Relaxed structures: VW3N4

One point defect at a time was put into VW3N4: N vacancy (next to 2 V and 4 W); W vacancy (site 2 of 3); C interstitial. The perfect cell has 32 atoms. Its lattice was held, and the atoms relaxed.

VW3N4 (Pmm2), relaxed in r2SCAN+SOC:
{"group": "Pmm2", "cell": {"a": 2.838, "b": 5.623, "c": 4.911}, "sites": [["N", "2g", 0, 0.2531, 0.3361], ["N", "2h", 0.5, 0.2532, 0.8304], ["V", "1d", 0.5, 0.5, 0.4968], ["W", "1a", 0, 0, 0.0045], ["W", "1b", 0, 0.5, 0.0028], ["W", "1c", 0.5, 0, 0.4961]]}

A neutral N vacancy (next to 2 V and 4 W) in VW3N4 (Pmm2), 32-atom cell, relaxed in r2SCAN:
31
Lattice="0 5.6192 -4.9125 0 -5.6192 -4.9125 -5.6777 0 -4.9125" pbc="T T T"
W -4.272 -0.011 -12.265
W -2.849 -0.003 -9.845
N -4.256 -4.203 -9.004
N -4.272 -1.417 -8.988
N -1.426 -1.428 -8.972
N -4.247 1.421 -9.003
N -1.421 1.416 -9.004
N -4.252 4.192 -8.972
V -4.253 -2.805 -7.358
V -1.449 -2.811 -7.373
W -1.406 -0.011 -7.352
V -4.229 2.808 -7.373
V -1.425 2.815 -7.358
W -4.264 0.007 -7.346
N -2.844 -4.201 -6.554
N -2.827 -1.423 -6.576
N -2.834 1.419 -6.554
N 0 1.394 -6.556
N -2.851 4.196 -6.576
W 0 -0.03 -4.954
W -2.827 -2.809 -4.926
W 0 -2.78 -4.919
W -2.829 -0.003 -4.933
W -2.851 2.81 -4.926
W 0 2.808 -4.904
N -1.406 -1.417 -4.075
N -1.43 1.421 -4.091
W -1.414 0.007 -2.433
N 0 1.47 -1.654
N 0 -1.409 -1.633
W 0 0.007 -0.006

A neutral N vacancy (next to 2 V and 4 W) in VW3N4 (Pmm2), 32-atom cell, relaxed in PBEsol:
31
Lattice="0 5.6 -4.8879 0 -5.6 -4.8879 -5.6493 0 -4.8879" pbc="T T T"
W -4.247 -0.007 -12.206
W -2.833 -0.004 -9.794
N -4.235 -4.185 -8.955
N -4.225 1.419 -8.954
N -1.414 1.415 -8.955
N -4.251 -1.414 -8.943
N -1.415 -1.426 -8.922
N -4.235 4.174 -8.922
V -4.233 -2.795 -7.323
V -1.442 -2.809 -7.338
W -4.241 0.005 -7.311
W -1.402 -0.007 -7.318
V -4.208 2.791 -7.338
V -1.416 2.805 -7.323
N -2.829 -4.18 -6.525
N -2.811 -1.423 -6.545
N -2.82 1.42 -6.525
N 0 1.388 -6.525
N -2.838 4.177 -6.545
W 0 -5.593 -4.892
W -2.815 -2.798 -4.9
W 0 -2.776 -4.896
W -2.816 -0.004 -4.906
W 0 -0.023 -4.921
W -2.835 2.802 -4.9
W 0 2.797 -4.882
N -1.399 -1.414 -4.055
N -1.424 1.419 -4.066
W -1.408 0.005 -2.424
N 0 -1.412 -1.629
N 0 1.474 -1.65

A neutral N vacancy (next to 2 V and 4 W) in VW3N4 (Pmm2), 32-atom cell, relaxed in r2SCAN+SOC:
31
Lattice="0 5.6225 -4.9114 0 -5.6225 -4.9114 -5.6758 0 -4.9114" pbc="T T T"
W -4.271 -0.011 -12.263
W -2.848 -0.004 -9.841
N -4.255 -4.206 -9.002
N -4.27 -1.418 -8.987
N -1.424 -1.429 -8.97
N -4.246 1.422 -9.001
N -1.421 1.417 -9.002
N -4.251 4.193 -8.97
V -4.252 -2.806 -7.358
V -1.448 -2.812 -7.372
W -1.405 -0.011 -7.351
V -4.228 2.81 -7.372
V -1.424 2.816 -7.358
W -4.262 0.007 -7.346
N -2.843 -4.203 -6.552
N -2.825 -1.425 -6.574
N -2.833 1.42 -6.552
N 0 1.397 -6.555
N -2.851 4.197 -6.574
W 0 -0.029 -4.951
W 0 -5.616 -4.916
W -2.826 -2.81 -4.925
W 0 -2.782 -4.919
W -2.827 -0.004 -4.93
W -2.85 2.812 -4.925
W 0 2.809 -4.904
N -1.406 -1.418 -4.075
N -1.429 1.422 -4.09
W -1.414 0.007 -2.435
N 0 1.471 -1.653
N 0 -1.41 -1.632

A neutral W vacancy (site 2 of 3) in VW3N4 (Pmm2), 32-atom cell, relaxed in r2SCAN:
{"group": "Fmm2", "cell": {"a": 11.238, "b": 11.355, "c": 9.825}, "sites": [["N", "8d", 0.1218, 0, 0.0811], ["N", "8d", 0.1319, 0, 0.5794], ["N", "16e", 0.1226, 0.2478, 0.5829], ["N", "16e", 0.1236, 0.1246, 0.3347], ["N", "16e", 0.1292, 0.1276, 0.8339], ["V", "8c", 0, 0.1246, 0.5015], ["V", "8c", 0, 0.1264, 0.0025], ["W", "4a", 0, 0, 0.2492], ["W", "8b", 0.25, 0.25, 0.2516], ["W", "8c", 0, 0.2491, 0.7497], ["W", "8d", 0.2417, 0, 0.7479], ["W", "16e", 0.2489, 0.125, 0.0003]]}

A neutral W vacancy (site 2 of 3) in VW3N4 (Pmm2), 32-atom cell, relaxed in PBEsol:
{"group": "Fmm2", "cell": {"a": 11.2, "b": 11.299, "c": 9.776}, "sites": [["N", "8d", 0.1214, 0, 0.0808], ["N", "8d", 0.1307, 0, 0.5797], ["N", "16e", 0.1221, 0.2477, 0.5826], ["N", "16e", 0.1233, 0.1247, 0.3349], ["N", "16e", 0.1284, 0.1273, 0.8341], ["V", "8c", 0, 0.1241, 0.5015], ["V", "8c", 0, 0.1266, 0.0021], ["W", "4a", 0, 0, 0.249], ["W", "8b", 0.25, 0.25, 0.2516], ["W", "8c", 0, 0.2489, 0.7499], ["W", "8d", 0.2416, 0, 0.7482], ["W", "16e", 0.249, 0.1251, 0.0004]]}

A neutral W vacancy (site 2 of 3) in VW3N4 (Pmm2), 32-atom cell, relaxed in r2SCAN+SOC:
{"group": "Fmm2", "cell": {"a": 11.245, "b": 11.352, "c": 9.823}, "sites": [["N", "8d", 0.1217, 0, 0.081], ["N", "8d", 0.1318, 0, 0.5795], ["N", "16e", 0.1225, 0.2478, 0.5829], ["N", "16e", 0.1236, 0.1246, 0.3348], ["N", "16e", 0.1292, 0.1276, 0.8339], ["V", "8c", 0, 0.1244, 0.5017], ["V", "8c", 0, 0.1264, 0.0023], ["W", "4a", 0, 0, 0.2492], ["W", "8b", 0.25, 0.25, 0.2518], ["W", "8c", 0, 0.249, 0.7497], ["W", "8d", 0.2417, 0, 0.7481], ["W", "16e", 0.249, 0.125, 0.0002]]}

A neutral C interstitial in VW3N4 (Pmm2), 32-atom cell, relaxed in r2SCAN:
33
Lattice="0 5.6192 -4.9125 0 -5.6192 -4.9125 -5.6777 0 -4.9125" pbc="T T T"
W -4.287 0.034 -12.293
N -5.672 1.485 -11.538
W -5.644 -5.469 -9.913
W -2.959 0.15 -9.913
W -5.642 2.743 -9.911
N -4.308 -4.132 -8.975
N -4.276 -1.377 -9.016
C -1.462 -0.785 -9.012
N -4.295 1.487 -8.975
N -1.462 1.613 -9.006
N -4.326 4.243 -9.016
N -1.462 -2.087 -8.933
V -4.306 -2.759 -7.381
W -4.315 0.034 -7.381
V -4.296 2.86 -7.381
V -1.462 2.882 -7.388
W -1.462 0.187 -7.292
V -1.462 -2.884 -7.239
N -2.888 -4.129 -6.62
N -2.877 -1.362 -6.598
N -0.048 -1.362 -6.598
N -2.931 1.485 -6.625
N -2.876 4.245 -6.578
W -2.912 0.008 -4.973
W -0.013 0.008 -4.973
W -2.961 2.743 -4.998
W -2.894 -2.743 -4.949
W -0.031 -2.743 -4.949
N -1.462 1.246 -4.169
N -1.462 -1.39 -4.097
W -1.462 0.035 -2.479
N -0.049 -1.374 -1.665
N -0.036 1.49 -1.708

A neutral C interstitial in VW3N4 (Pmm2), 32-atom cell, relaxed in PBEsol:
33
Lattice="0 5.6 -4.8879 0 -5.6 -4.8879 -5.6493 0 -4.8879" pbc="T T T"
W -4.269 0.034 -12.236
N -5.641 1.489 -11.484
W -5.614 -5.455 -9.863
W -2.946 0.145 -9.863
W -5.616 2.74 -9.86
N -4.254 -1.375 -8.973
C -1.455 -0.784 -8.967
N -1.455 1.601 -8.956
N -4.306 4.225 -8.973
N -4.286 -4.116 -8.932
N -1.455 -2.084 -8.876
N -4.274 1.484 -8.932
V -1.455 2.876 -7.352
V -4.281 -2.75 -7.348
W -4.29 0.034 -7.348
W -1.455 0.188 -7.256
V -4.279 2.85 -7.348
V -1.455 -2.875 -7.2
N -2.876 -4.115 -6.586
N -2.858 -1.362 -6.564
N -0.052 -1.362 -6.564
N -2.919 1.489 -6.596
N -2.867 4.226 -6.551
W -2.943 2.74 -4.972
W -2.877 -2.734 -4.922
W -0.033 -2.734 -4.922
W -2.894 0.006 -4.943
W -0.016 0.006 -4.943
N -1.455 -1.386 -4.072
N -1.455 1.254 -4.145
W -1.455 0.033 -2.467
N -0.044 -1.374 -1.664
N -0.034 1.485 -1.698

A neutral C interstitial in VW3N4 (Pmm2), 32-atom cell, relaxed in r2SCAN+SOC:
33
Lattice="0 5.6225 -4.9114 0 -5.6225 -4.9114 -5.6758 0 -4.9114" pbc="T T T"
W -4.287 0.034 -12.292
N -5.671 1.487 -11.535
W -5.642 -5.471 -9.91
W -2.958 0.152 -9.91
W -5.64 2.744 -9.908
N -4.306 -4.136 -8.973
N -4.275 -1.379 -9.014
C -1.462 -0.784 -9.011
N -4.294 1.487 -8.973
N -1.462 1.614 -9.005
N -4.325 4.244 -9.014
N -1.462 -2.087 -8.934
V -4.305 -2.761 -7.381
W -4.313 0.034 -7.38
V -4.295 2.861 -7.381
V -1.462 2.883 -7.388
W -1.462 0.187 -7.291
V -1.462 -2.887 -7.242
N -2.888 -4.132 -6.618
N -2.875 -1.364 -6.596
N -0.049 -1.364 -6.596
N -2.928 1.487 -6.623
N -2.876 4.247 -6.576
W -2.91 0.008 -4.97
W -0.014 0.008 -4.97
W -2.96 2.744 -4.997
W -2.893 -2.744 -4.948
W -0.031 -2.744 -4.948
N -1.462 1.249 -4.165
N -1.462 -1.391 -4.096
W -1.462 0.034 -2.478
N -0.048 -1.375 -1.665
N -0.036 1.491 -1.706
